Y2Co3Ru3Ni4 (P6/mmm)

Y2Co3Ru3Ni4 was derived from YFe3Ni2 (P6/mmm) by replacing Fe by Ru, then making a 1 + 1 superlattice of Ru and Co (0001) planes (on the ordered crystal's own axes).

How was it computed?
VASP relaxed the cell in PBEsol, with PBE PAW potentials (Co, Ni, Y_sv, Ru_pv), a 450 eV cutoff, Gaussian smearing of 0.1 eV. That geometry also served for r2SCAN (VASP) and MS-B86bl (VASP). A copy was also relaxed with the machine-learned potential PET-OMat-S.

Computing times, on virtual CPUs of a shared Intel Xeon server
Method | k-points | One run
PBEsol (VASP) | 8×8×4 | not given
r2SCAN (VASP) | 8×8×4 | not given
MS-B86bl (VASP) | 8×8×4 | not given
PET-OMat-S | n/a | under 1 s on 1 CPU
PBEsol+DMFT (w2dynamics) | 8×8×4 | 8.9 min on 16 CPUs
One run is the wall time to compute the 12-atom cell from scratch, at fixed geometry with those k-points, plus any analysis of its bands, orbitals and charges, which differs between methods. DMFT's k-points and times are for primitive cells, which can have fewer atoms, and one run covers its bands and all the iterations of its loop.

MS-B86bl is a meta-GGA “made simple”, meant for molecules on metals. The density of states is a broadened average over interpolated bands, and can be 20% or more from the value at the Fermi level itself. The spins were started parallel, and another order may lie lower.

Where are the atoms?
The crystal is hexagonal (P6/mmm). Its primitive cell in POSCAR format:
Y2Co3Ru3Ni4
1.0
4.9415 0 0
-2.4707 4.2795 0
0 0 8.0128
Co Ru Ni Y
3 3 4 2
Direct
0 0.5 0.25
0.5 0 0.25
0.5 0.5 0.25
0 0.5 0.75
0.5 0 0.75
0.5 0.5 0.75
0.6667 0.3333 0.0103
0.6667 0.3333 0.4897
0.3333 0.6667 0.0103
0.3333 0.6667 0.4897
0 0 0.0018
0 0 0.4982

What does the calculation predict?
Property | Method and value
Formation energy (eV/atom) | PBEsol gives −0.109, PET-OMat-S gives −0.131
Spin moment per atom (μB) | PBEsol gives 0.40, r2SCAN gives 0.50, MS-B86bl gives 0.49
Volume per atom (Å³) | PBEsol gives 14.12, PET-OMat-S gives 14.71
Bulk modulus (GPa) | PET-OMat-S gives 152
Density of states within 0.4 eV of E_F (states/eV per atom) | PBEsol gives 1.25, r2SCAN gives 0.95, MS-B86bl gives 0.97

It has no band gap in PBEsol, and the states at the Fermi level are mainly Co d, Ni d and Ru d. Dynamical mean-field theory (PBEsol+DMFT in w2dynamics; U = 7.3 eV and J = 0.88 eV on Co d; U = 8.5 eV and J = 0.93 eV on Ni d; U = 4.7 eV and J = 0.62 eV on Ru d) describes the paramagnet at 600 K. Such results depend on U and J. The paramagnet is a Fermi liquid. It has a mass enhancement of 2.0 and unscreened d moments of up to 0.8 μB.

What is known of its stability?
At 0 K, PET-OMat-S finds no imaginary vibration in a supercell of 48 atoms.